Y2Cu4Al3Ga (Amm2)

This crystal was derived from YCu2Ga2 (I4/mmm) by replacing 75% of the Ga by Al in an ordered pattern.

VASP relaxed the cell in PBEsol, with PBE PAW potentials (Al, Cu, Ga_d, Y_sv), a 500 eV cutoff, Gaussian smearing of 0.1 eV. A copy was also relaxed with the machine-learned potential PET-OMAD-S and r2SCAN (VASP).

Computing times, on virtual CPUs of a shared Intel Xeon server
Method | k-points | One run
PBEsol (VASP) | 6×6×5 | 4.3 min on 1 CPU
r2SCAN (VASP) | 6×6×5 | 2.2 min on 8 CPUs
PET-OMAD-S | n/a | under 1 s on 1 CPU
One run is the wall time to compute the 10-atom cell from scratch, at fixed geometry with those k-points, plus any analysis of its bands, orbitals and charges, which differs between methods.

The density of states is a broadened average over interpolated bands, and can be 20% or more from the value at the Fermi level itself.

The crystal is orthorhombic (Amm2). Its primitive cell in fractional coordinates:
a, b, c = 5.729, 5.729, 5.753 Å; α, β, γ = 90°, 90°, 63.57°
Cu 0.535 0.9643 0.7536
Cu 0.9643 0.535 0.2464
Cu 0.9643 0.535 0.7536
Cu 0.535 0.9643 0.2464
Al 0.1576 0.1576 0.5
Al 0.3458 0.3458 0
Al 0.8939 0.8939 0.5
Ga 0.6009 0.6009 0
Y 0.01 0.01 0
Y 0.4932 0.4932 0.5

At 0 K, PET-OMAD-S finds it unstable, with imaginary vibration in a supercell of 80 atoms (down to 45i cm⁻¹).

Property | PBEsol | PET-OMAD-S | r2SCAN
Formation energy (eV/atom) | −0.394 | −0.396 | −0.430
Volume per atom (Å³) | 16.91 | 16.89 | 17.19
Bulk modulus (GPa) | n/a | 87 | n/a
Density of states within 0.4 eV of E_F (states/eV per atom) | 0.47 | n/a | 0.42

It has no band gap in PBEsol, and the states at the Fermi level are mainly Y d and Cu d.